Relaxed structures: Mn5Co

In Mn5Co, every Mn atom was replaced by Ti or Cr. Each began in the structure of Mn5Co, and the atoms and the lattice relaxed within its symmetry.

Mn5Co (Cmmm), spin-polarized, relaxed in PBEsol (VASP) (doubtful):
{"group": "Cmmm", "cell": {"a": 3.442, "b": 10.377, "c": 3.439}, "sites": [["Co", "2c", 0, 0.5, 0.5], ["Mn", "2a", 0, 0, 0], ["Mn", "4i", 0, 0.3348, 0], ["Mn", "4j", 0, 0.1646, 0.5]]}

Mn5Co (Cmmm), spin-polarized, relaxed in LDA (our DFT code) (doubtful):
{"group": "Cmmm", "cell": {"a": 3.42, "b": 10.355, "c": 3.401}, "sites": [["Co", "2c", 0, 0.5, 0.5], ["Mn", "2a", 0, 0, 0], ["Mn", "4i", 0, 0.3354, 0], ["Mn", "4j", 0, 0.1631, 0.5]]}

Ti5Co (Cmmm), relaxed in PBEsol (VASP):
{"group": "Cmmm", "cell": {"a": 4.41, "b": 13.525, "c": 3.043}, "sites": [["Co", "2c", 0, 0.5, 0.5], ["Ti", "2a", 0, 0, 0], ["Ti", "4i", 0, 0.3561, 0], ["Ti", "4j", 0, 0.178, 0.5]]}

Ti5Co (Cmmm), relaxed in LDA (our DFT code):
{"group": "Cmmm", "cell": {"a": 4.335, "b": 13.345, "c": 3.025}, "sites": [["Co", "2c", 0, 0.5, 0.5], ["Ti", "2a", 0, 0, 0], ["Ti", "4i", 0, 0.3551, 0], ["Ti", "4j", 0, 0.1769, 0.5]]}

Cr5Co (Cmmm), spin-polarized, relaxed in LDA (our DFT code):
{"group": "Cmmm", "cell": {"a": 3.909, "b": 11.735, "c": 2.812}, "sites": [["Co", "2c", 0, 0.5, 0.5], ["Cr", "2a", 0, 0, 0], ["Cr", "4i", 0, 0.3306, 0], ["Cr", "4j", 0, 0.1629, 0.5]]}

Cr5Co (Cmmm), spin-polarized, relaxed in r2SCAN (our DFT code) (doubtful):
{"group": "Cmmm", "cell": {"a": 4.104, "b": 12.323, "c": 2.939}, "sites": [["Co", "2c", 0, 0.5, 0.5], ["Cr", "2a", 0, 0, 0], ["Cr", "4i", 0, 0.3353, 0], ["Cr", "4j", 0, 0.1652, 0.5]]}
